Relaxed structures: MoB2

Shear strain was applied to MoB2 between [0001] and [11-20]. The strain is the decrease of the right angle between them, in hundredths of a radian. Only the atoms relaxed in the strained cells.

MoB2 (P6/mmm), relaxed in AM05 (Quantum ESPRESSO):
{"group": "P6/mmm", "cell": {"a": 3.018, "c": 3.266}, "sites": [["B", "2d", "1/3", "2/3", 0.5], ["Mo", "1a", 0, 0, 0]]}

MoB2 (P6/mmm), +0.75% shear strain between [0001] and [11-20], relaxed in r2SCAN (VASP):
{"group": "C2/m", "cell": {"a": 3.02, "b": 5.23, "c": 3.327, "beta": 90.43}, "sites": [["B", "4h", 0, 0.3333, 0.5], ["Mo", "2a", 0, 0, 0]]}

MoB2 (P6/mmm), +0.75% shear strain between [0001] and [11-20], relaxed in PBEsol (VASP):
{"group": "C2/m", "cell": {"a": 3.02, "b": 5.231, "c": 3.281, "beta": 90.43}, "sites": [["B", "4h", 0, 0.3333, 0.5], ["Mo", "2a", 0, 0, 0]]}

MoB2 (P6/mmm), +0.75% shear strain between [0001] and [11-20], relaxed in AM05 (Quantum ESPRESSO):
{"group": "C2/m", "cell": {"a": 3.018, "b": 5.227, "c": 3.266, "beta": 90.43}, "sites": [["B", "4h", 0, 0.3333, 0.5], ["Mo", "2a", 0, 0, 0]]}

MoB2 (P6/mmm), +0.75% shear strain between [0001] and [11-20], relaxed in SCAN (VASP):
{"group": "C2/m", "cell": {"a": 3.009, "b": 5.211, "c": 3.333, "beta": 90.43}, "sites": [["B", "4h", 0, 0.3333, 0.5], ["Mo", "2a", 0, 0, 0]]}

MoB2 (P6/mmm), +1.5% shear strain between [0001] and [11-20], relaxed in r2SCAN (VASP):
{"group": "C2/m", "cell": {"a": 3.02, "b": 5.23, "c": 3.327, "beta": 90.86}, "sites": [["B", "4h", 0, 0.3333, 0.5], ["Mo", "2a", 0, 0, 0]]}

MoB2 (P6/mmm), +1.5% shear strain between [0001] and [11-20], relaxed in PBEsol (VASP):
{"group": "C2/m", "cell": {"a": 3.02, "b": 5.231, "c": 3.281, "beta": 90.86}, "sites": [["B", "4h", 0, 0.3333, 0.5], ["Mo", "2a", 0, 0, 0]]}

MoB2 (P6/mmm), +1.5% shear strain between [0001] and [11-20], relaxed in AM05 (Quantum ESPRESSO):
{"group": "C2/m", "cell": {"a": 3.018, "b": 5.227, "c": 3.266, "beta": 90.86}, "sites": [["B", "4h", 0, 0.3333, 0.5], ["Mo", "2a", 0, 0, 0]]}

MoB2 (P6/mmm), +1.5% shear strain between [0001] and [11-20], relaxed in SCAN (VASP):
{"group": "C2/m", "cell": {"a": 3.009, "b": 5.211, "c": 3.333, "beta": 90.86}, "sites": [["B", "4h", 0, 0.3333, 0.5], ["Mo", "2a", 0, 0, 0]]}

MoB2 (P6/mmm), +2.25% shear strain between [0001] and [11-20], relaxed in r2SCAN (VASP):
{"group": "C2/m", "cell": {"a": 3.02, "b": 5.23, "c": 3.327, "beta": 91.29}, "sites": [["B", "4h", 0, 0.3333, 0.5], ["Mo", "2a", 0, 0, 0]]}

MoB2 (P6/mmm), +2.25% shear strain between [0001] and [11-20], relaxed in PBEsol (VASP):
{"group": "C2/m", "cell": {"a": 3.021, "b": 5.231, "c": 3.281, "beta": 91.29}, "sites": [["B", "4h", 0, 0.3333, 0.5], ["Mo", "2a", 0, 0, 0]]}

MoB2 (P6/mmm), +2.25% shear strain between [0001] and [11-20], relaxed in AM05 (Quantum ESPRESSO):
{"group": "C2/m", "cell": {"a": 3.018, "b": 5.227, "c": 3.266, "beta": 91.29}, "sites": [["B", "4h", 0, 0.3333, 0.5], ["Mo", "2a", 0, 0, 0]]}

MoB2 (P6/mmm), +2.25% shear strain between [0001] and [11-20], relaxed in SCAN (VASP):
{"group": "C2/m", "cell": {"a": 3.009, "b": 5.211, "c": 3.333, "beta": 91.29}, "sites": [["B", "4h", 0, 0.3333, 0.5], ["Mo", "2a", 0, 0, 0]]}

MoB2 (P6/mmm), +2.25% shear strain between [0001] and [11-20], relaxed in LDA (CP2K):
{"group": "C2/m", "cell": {"a": 2.996, "b": 5.188, "c": 3.268, "beta": 91.29}, "sites": [["B", "4h", 0, 0.3333, 0.5], ["Mo", "2a", 0, 0, 0]]}
